Crystal record: Mg2ZnHgSSe3 (Pm)

Mg2ZnHgSSe3 was derived from Cd3HgSSe3 (Pm; itself made from CdSe by substitution) by replacing Cd by Mg, then replacing 33.3% of the Mg by Zn in an ordered pattern.

PBEsol: plane-wave DFT (VASP), gave the structure
HSE06: hybrid DFT (VASP), at the PBEsol geometry
MACE-MPA-0: machine-learned potential, relaxed for itself

Computing times, on virtual CPUs of a shared Intel Xeon server
Method | k-points | One run
PBEsol (VASP) | 4×6×4 | not given
r2SCAN (GPAW) | 4×6×4 | 5.2 min on 8 CPUs
TASK (GPAW) | 4×6×4 | 80 s on 8 CPUs
PBE0-1/3 (VASP) | 2×4×2 | not given
HSE06 (VASP) | 2×4×2 | not given
MACE-MPA-0 | n/a | under 1 s on 1 CPU
One run is the wall time to compute the 8-atom cell from scratch, at fixed geometry with those k-points, plus any analysis of its bands, orbitals and charges, which differs between methods.

Spin-orbit coupling is left out of the properties listed below, though the crystal holds Hg. The formation energy's elemental references include the S8 molecule.

Property | Method and value
Band gap (eV) | PBEsol gives 0.83, HSE06 gives 1.89
Formation energy (eV/atom) | PBEsol gives −0.848, MACE-MPA-0 gives −0.880
Volume per atom (Å³) | PBEsol gives 24.94, MACE-MPA-0 gives 26.23
Bulk modulus (GPa) | PBEsol gives 55, MACE-MPA-0 gives 48

In PBEsol the gap is direct; the valence edge is mainly Se p. PBE0-1/3 typically makes a semiconductor's gap 1.1 eV too wide. The hybrid PBE0-1/3 in the program VASP disagrees on the band gap, giving 3.08 eV.

At 0 K, PBEsol finds no imaginary vibration at the zone centre. Its PBEsol energy of mixing from Mg3HgSSe3 and Zn3HgSSe3 in the Pm structure is −8 meV/atom.

{"space_group": "Pm (No. 6)", "abc_angstrom": [6.723, 4.13, 7.185], "angles": [90, 90.03, 90], "sites": [["S", "1a", 0.1056, 0, 0.6666], ["Se", "1b", 0.1361, 0.5, 0.1671], ["Se", "1b", 0.6275, 0.5, 0.851], ["Se", "1a", 0.6221, 0, 0.3169], ["Zn", "1b", 0.4987, 0.5, 0.168], ["Mg", "1b", 0.0116, 0.5, 0.8284], ["Mg", "1a", 0.0078, 0, 0.3396], ["Hg", "1a", 0.4872, 0, 0.6624]]}